Relaxed structures: YGa4BN6

In YGa4BN6, every Ga atom was replaced by Al or Sc. Each began in the structure of YGa4BN6, and the atoms and the lattice relaxed within its symmetry.

YAl4BN6 (P3m1), unstable to distortion according to a learned potential, relaxed in PBEsol (VASP):
{"group": "P3m1", "cell": {"a": 3.136, "c": 15.194}, "sites": [["Al", "1a", 0, 0, 0.6584], ["Al", "1a", 0, 0, 0.9854], ["Al", "1b", "1/3", "2/3", 0.4941], ["Al", "1b", "1/3", "2/3", 0.822], ["B", "1a", 0, 0, 0.3617], ["N", "1a", 0, 0, 0.1089], ["N", "1a", 0, 0, 0.4603], ["N", "1a", 0, 0, 0.7834], ["N", "1b", "1/3", "2/3", 0.3306], ["N", "1b", "1/3", "2/3", 0.6194], ["N", "1b", "1/3", "2/3", 0.947], ["Y", "1b", "1/3", "2/3", 0.1786]]}

YSc4BN6 (P3m1), held on the lattice of YGa4BN6, relaxed in PBEsol (VASP):
{"group": "P3m1", "cell": {"a": 3.18, "c": 15.656}, "sites": [["B", "1a", 0, 0, 0.3522], ["N", "1a", 0, 0, 0.1273], ["N", "1a", 0, 0, 0.4426], ["N", "1a", 0, 0, 0.7823], ["N", "1b", "1/3", "2/3", 0.3279], ["N", "1b", "1/3", "2/3", 0.6095], ["N", "1b", "1/3", "2/3", 0.9549], ["Sc", "1a", 0, 0, 0.0005], ["Sc", "1a", 0, 0, 0.655], ["Sc", "1b", "1/3", "2/3", 0.4816], ["Sc", "1b", "1/3", "2/3", 0.8275], ["Y", "1b", "1/3", "2/3", 0.1888]]}
